Computed properties of Hf2CrN3 (I4/mmm)

This crystal was built from Hf2TiN3 (I4/mmm; itself made from HfN by substitution) by replacing Ti by Cr.

VASP relaxed the cell in PBE, with PBE PAW potentials (N, Cr_pv, Hf_pv), a 520 eV cutoff, Gaussian smearing of 0.1 eV. A copy was also relaxed with the machine-learned potential PET-OMat-S.

Computing times, on virtual CPUs of a shared server
Method | k-points | One run
PBE (VASP) | 12×12×12 | 3.6 min on 2 CPUs
TPSS (VASP) | 12×12×12 | 26 min on 4 CPUs
PET-OMat-S | n/a | under 1 s on 1 CPU
One run is the wall time to compute the 6-atom cell from scratch, at fixed geometry with those k-points, plus any analysis of its bands, orbitals and charges, which differs between methods.

The density of states is a broadened average over interpolated bands, and can be 20% or more from the value at the Fermi level itself. Bulk Hf2CrN3 was computed with parallel spins. At its relaxed geometry under PBE, the lower of two antiparallel starts ends within 15 meV per magnetic atom, so the true order is left open.

data_Hf2CrN3
_symmetry_space_group_name_H-M 'I4/mmm'
_symmetry_Int_Tables_number 139
_cell_length_a 3.158
_cell_length_b 3.158
_cell_length_c 13.269
_cell_angle_alpha 90
_cell_angle_beta 90
_cell_angle_gamma 90
loop_
_atom_site_label
_atom_site_fract_x
_atom_site_fract_y
_atom_site_fract_z
N1 0 0 0.1648
N2 0 0 0.5
Cr1 0 0 0
Hf1 0 0 0.3433

Formation energy (eV/atom): PBE gives −1.341, PET-OMat-S gives −1.368
Spin moment per atom (μB): PBE gives 0.42
Volume per atom (Å³): PBE gives 11.03, PET-OMat-S gives 10.96
Bulk modulus (GPa): PET-OMat-S gives 238
Density of states at E_F (states/eV per atom): PBE gives 0.35

It has no band gap in PBE, and the states at the Fermi level are mainly Cr d and Hf d.

At 0 K, PET-OMat-S finds no imaginary vibration in a supercell of 24 atoms.